Relaxed structures: BaUO4

One point defect at a time was put into BaUO4: O vacancy (site 2 of 3); U vacancy; F interstitial. The perfect cell has 24 atoms. In each cell the atoms and the lattice relaxed.

BaUO4 (Pbcm), relaxed in PBEsol:
{"group": "Pbcm", "cell": {"a": 5.761, "b": 8.076, "c": 8.181}, "sites": [["Ba", "4d", 0.4811, 0.1944, 0.25], ["O", "4c", 0.1508, 0.25, 0], ["O", "4d", 0.1208, 0.5276, 0.25], ["O", "8e", 0.2971, 0.5766, 0.5705], ["U", "4a", 0, 0, 0]]}

BaUO4 (Pbcm), relaxed in PBEsol+U:
{"group": "Pbcm", "cell": {"a": 5.716, "b": 8.129, "c": 8.233}, "sites": [["Ba", "4d", 0.4776, 0.1976, 0.25], ["O", "4c", 0.1552, 0.25, 0], ["O", "4d", 0.126, 0.5287, 0.25], ["O", "8e", 0.2956, 0.5763, 0.5719], ["U", "4a", 0, 0, 0]]}

A neutral O vacancy (site 2 of 3) in BaUO4 (Pbcm), 24-atom cell, spin-polarized, relaxed in PBEsol:
23
Lattice="5.8198 -0.0343 0 -0.0479 8.0696 0 0 0 8.1472" pbc="T T T"
U 0.013 0.008 0.006
O 0.843 2.055 0.196
O 4.049 3.434 0.611
O 1.684 7.424 0.571
O 5.028 -0.009 2.037
Ba 2.878 1.503 2.037
Ba 3.144 5.728 2.037
O 4.049 3.434 3.462
O 1.684 7.424 3.503
O 0.843 2.055 3.878
U 0.013 0.008 4.068
U 5.754 3.988 4.115
O 4.921 6.002 4.135
O 4.114 0.615 4.639
O 1.674 4.626 4.623
Ba 2.73 2.404 6.11
O 5.083 3.63 6.11
Ba 2.923 6.52 6.11
O 0.746 8.022 6.11
O 4.114 0.615 7.581
O 1.674 4.626 7.598
U 5.754 3.988 8.106
O 4.921 6.002 8.086

A neutral O vacancy (site 2 of 3) in BaUO4 (Pbcm), 24-atom cell, spin-polarized, relaxed in PBEsol+U:
23
Lattice="5.8142 -0.0628 0 -0.0871 8.1167 0 0 0 8.265" pbc="T T T"
U 0.029 0.014 0.008
O 0.867 2.013 0.243
O 1.621 7.441 0.598
O 3.999 3.46 0.655
Ba 2.898 1.527 2.066
Ba 3.212 5.81 2.066
O 4.918 8.059 2.066
O 3.999 3.46 3.477
O 1.621 7.441 3.535
O 0.867 2.013 3.89
U 0.029 0.014 4.125
U 5.705 3.973 4.221
O 4.868 6.067 4.176
O 4.161 0.613 4.711
O 1.643 4.632 4.755
Ba 2.661 2.389 6.199
O 4.964 3.588 6.199
Ba 2.882 6.496 6.199
O 0.746 8.075 6.199
O 1.643 4.632 7.642
O 4.161 0.613 7.687
U 5.705 3.973 8.177
O 4.868 6.067 8.222

A neutral F interstitial in BaUO4 (Pbcm), 24-atom cell, spin-polarized, relaxed in PBEsol:
25
Lattice="5.7891 -0.0147 0 -0.02 8.11 -0.0003 0 -0.0003 8.1813" pbc="T T T"
U 0.066 3.969 0.012
O 1.793 7.385 0.537
O 4.169 3.293 0.552
O 5.247 0.113 2.045
Ba 2.93 1.336 2.045
F 1.466 3.356 2.045
O 0.126 5.05 2.048
Ba 3.045 5.47 2.045
O 4.169 3.292 3.539
O 1.794 7.384 3.552
U 0.066 3.968 4.079
U 0.071 8.005 4.108
O 0.895 1.91 4.215
O 4.947 5.971 4.209
O 1.771 4.583 4.635
O 4.153 0.498 4.652
Ba 2.872 2.369 6.136
O 5.191 3.729 6.136
Ba 3.05 6.446 6.136
O 0.756 7.753 6.135
O 4.152 0.498 7.62
O 1.771 4.584 7.637
O 0.893 1.911 8.056
O 4.948 5.971 8.06
U 0.07 8.005 8.162

A neutral F interstitial in BaUO4 (Pbcm), 24-atom cell, spin-polarized, relaxed in PBEsol+U:
25
Lattice="5.7393 -0.0179 0 -0.0242 8.1669 -0.0007 -0.0001 -0.0007 8.2372" pbc="T T T"
U 0.061 3.991 0.008
O 1.77 7.436 0.549
O 4.141 3.319 0.574
O 5.173 0.119 2.059
Ba 2.883 1.354 2.059
F 1.462 3.403 2.058
O 0.186 5.108 2.064
Ba 3.04 5.549 2.059
O 4.141 3.316 3.545
O 1.77 7.435 3.568
U 0.061 3.988 4.111
U 0.066 8.056 4.134
O 0.92 1.92 4.237
O 4.864 6.009 4.218
O 4.124 0.499 4.693
O 1.736 4.612 4.681
Ba 2.821 2.345 6.177
O 5.098 3.755 6.178
Ba 3.045 6.465 6.177
O 0.765 7.786 6.177
O 4.123 0.499 7.662
O 1.736 4.613 7.675
O 0.917 1.92 8.117
O 4.866 6.009 8.134
U 0.065 8.056 8.219
